Computed properties of Ti2IrNiGe2 (Pmn21)

The starting structure is that of TiNiSi (Pnma), with half of the Ni replaced by Ir and Si replaced by Ge in one ordered arrangement.

How was it computed?
The geometry is from PBE (420 eV cutoff) under symmetry constraints. Values from the machine-learned potential PET-OMat-S and r2SCAN follow a separate relaxation.

Computing times, on virtual CPUs of a shared Intel Xeon (Granite Rapids) server
Method | k-points | One run
PBE | 9×6×5 | 2.4 min on 2 CPUs
r2SCAN | 9×6×5 | 3.1 min on 2 CPUs
PET-OMat-S | n/a | under 1 s on 1 CPU
One run is the wall time to compute the 12-atom cell from scratch, at fixed geometry with those k-points, plus any analysis of its bands, orbitals and charges, which differs between methods.

The density of states is a broadened average over interpolated bands, and can be 20% or more from the value at the Fermi level itself. The properties listed below are for a state with no moment on Ni.

Where are the atoms?
The crystal is orthorhombic (Pmn21). Its primitive cell in extended XYZ format, in Å:
12
Lattice="3.8533 0 0 0 6.3144 0 0 0 7.3281" pbc="T T T"
Ti 0 4.908 1.383
Ti 1.927 4.546 5.953
Ti 0 1.768 2.289
Ti 1.927 1.406 5.047
Ni 0 5.675 4.107
Ni 1.927 0.64 0.443
Ge 0 3.214 4.551
Ge 1.927 0.007 2.771
Ge 0 6.307 6.436
Ge 1.927 3.1 0.887
Ir 1.927 3.866 3.219
Ir 0 2.448 6.883

What does the calculation predict?
Property | PBE | PET-OMat-S | r2SCAN
Formation energy (eV/atom) | −0.680 | −0.682 | −0.728
Volume per atom (Å³) | 14.86 | 14.82 | 14.56
Bulk modulus (GPa) | 171 | 168 | n/a
Density of states within 0.4 eV of E_F (states/eV per atom) | 0.67 | n/a | 0.60
Shear modulus (GPa) | 76 | 71 | n/a
Highest phonon at Γ (cm⁻¹) | 294 | 295 | n/a

It has no band gap in PBE.

What is known of its stability?
At 0 K, PBE finds no imaginary vibration at the zone centre.